Relaxed structures: CuNiSn

In CuNiSn, every Cu atom was replaced by Ag, In or Au. Each began in the structure of CuNiSn, and the atoms and the lattice relaxed within its symmetry.

CuNiSn (P4/nmm), relaxed in PBEsol:
{"group": "P4/nmm", "origin": 2, "cell": {"a": 3.819, "c": 6.068}, "sites": [["Cu", "2c", 0.25, 0.25, 0.7339], ["Ni", "2a", 0.25, 0.75, 0], ["Sn", "2c", 0.25, 0.25, 0.3011]]}

AgNiSn (P4/nmm), relaxed in PBEsol:
{"group": "P4/nmm", "origin": 2, "cell": {"a": 4.073, "c": 6.182}, "sites": [["Ag", "2c", 0.25, 0.25, 0.712], ["Ni", "2a", 0.25, 0.75, 0], ["Sn", "2c", 0.25, 0.25, 0.2623]]}

InNiSn (P4/nmm), relaxed in PBEsol:
{"group": "P4/nmm", "origin": 2, "cell": {"a": 4.353, "c": 6.033}, "sites": [["In", "2c", 0.25, 0.25, 0.7308], ["Ni", "2a", 0.25, 0.75, 0], ["Sn", "2c", 0.25, 0.25, 0.256]]}

AuNiSn (P4/nmm), relaxed in PBEsol:
{"group": "P4/nmm", "origin": 2, "cell": {"a": 4.047, "c": 6.219}, "sites": [["Au", "2c", 0.25, 0.25, 0.7215], ["Ni", "2a", 0.25, 0.75, 0], ["Sn", "2c", 0.25, 0.25, 0.2806]]}

AuNiSn (P4/nmm), held on the lattice of CuNiSn, relaxed in r2SCAN:
{"group": "P4/nmm", "origin": 2, "cell": {"a": 3.849, "c": 6.075}, "sites": [["Au", "2c", 0.25, 0.25, 0.7125], ["Ni", "2a", 0.25, 0.75, 0], ["Sn", "2c", 0.25, 0.25, 0.2821]]}

AuNiSn (P4/nmm), held on the lattice of CuNiSn, relaxed in PBEsol:
{"group": "P4/nmm", "origin": 2, "cell": {"a": 3.819, "c": 6.068}, "sites": [["Au", "2c", 0.25, 0.25, 0.7132], ["Ni", "2a", 0.25, 0.75, 0], ["Sn", "2c", 0.25, 0.25, 0.2843]]}
